Relaxed structures: MnIrZn4

A uniaxial stress strained MnIrZn4 along [100]. Positive strain is tensile. Indices refer to the conventional cell of the ordered crystal (C2/m). On the hexagonal axes of the simpler crystal in which Mn and Ir aren't told apart, [100] is of the type <10-12>. The atoms and the rest of the lattice relaxed, so that the only stress is the imposed one.

MnIrZn4 (C2/m), +0.5% uniaxial strain along [100], spin-polarized, relaxed in r2SCAN:
{"group": "C2/m", "cell": {"a": 9.026, "b": 4.231, "c": 5.342, "beta": 126.03}, "sites": [["Ir", "2c", 0, 0, 0.5], ["Mn", "2a", 0, 0, 0], ["Zn", "4i", 0.165, 0.5, 0.916], ["Zn", "4i", 0.1652, 0.5, 0.4169]]}

MnIrZn4 (C2/m), +1% uniaxial strain along [100], spin-polarized, relaxed in r2SCAN:
{"group": "C2/m", "cell": {"a": 9.016, "b": 4.226, "c": 5.347, "beta": 125.75}, "sites": [["Ir", "2c", 0, 0, 0.5], ["Mn", "2a", 0, 0, 0], ["Zn", "4i", 0.1647, 0.5, 0.9157], ["Zn", "4i", 0.1652, 0.5, 0.417]]}

MnIrZn4 (C2/m), +1% uniaxial strain along [100], spin-polarized, relaxed in PBEsol:
{"group": "C2/m", "cell": {"a": 8.921, "b": 4.194, "c": 5.295, "beta": 125.71}, "sites": [["Ir", "2c", 0, 0, 0.5], ["Mn", "2a", 0, 0, 0], ["Zn", "4i", 0.1654, 0.5, 0.9179], ["Zn", "4i", 0.1657, 0.5, 0.4178]]}

MnIrZn4 (C2/m), +1.5% uniaxial strain along [100], spin-polarized, relaxed in r2SCAN:
{"group": "C2/m", "cell": {"a": 9.007, "b": 4.221, "c": 5.352, "beta": 125.46}, "sites": [["Ir", "2c", 0, 0, 0.5], ["Mn", "2a", 0, 0, 0], ["Zn", "4i", 0.1644, 0.5, 0.915], ["Zn", "4i", 0.1651, 0.5, 0.4168]]}

MnIrZn4 (C2/m), +1.5% uniaxial strain along [100], spin-polarized, relaxed in PBEsol:
{"group": "C2/m", "cell": {"a": 8.911, "b": 4.189, "c": 5.299, "beta": 125.43}, "sites": [["Ir", "2c", 0, 0, 0.5], ["Mn", "2a", 0, 0, 0], ["Zn", "4i", 0.1651, 0.5, 0.9174], ["Zn", "4i", 0.1656, 0.5, 0.4175]]}

MnIrZn4 (C2/m), +1.5% uniaxial strain along [100], other dimensions held, spin-polarized, relaxed in r2SCAN:
{"group": "C2/m", "cell": {"a": 9.049, "b": 4.236, "c": 5.366, "beta": 125.66}, "sites": [["Ir", "2c", 0, 0, 0.5], ["Mn", "2a", 0, 0, 0], ["Zn", "4i", 0.1645, 0.5, 0.915], ["Zn", "4i", 0.1651, 0.5, 0.4169]]}

MnIrZn4 (C2/m), +1.5% uniaxial strain along [100], other dimensions held, spin-polarized, relaxed in PBEsol:
{"group": "C2/m", "cell": {"a": 8.956, "b": 4.204, "c": 5.314, "beta": 125.64}, "sites": [["Ir", "2c", 0, 0, 0.5], ["Mn", "2a", 0, 0, 0], ["Zn", "4i", 0.1652, 0.5, 0.9173], ["Zn", "4i", 0.1655, 0.5, 0.4175]]}
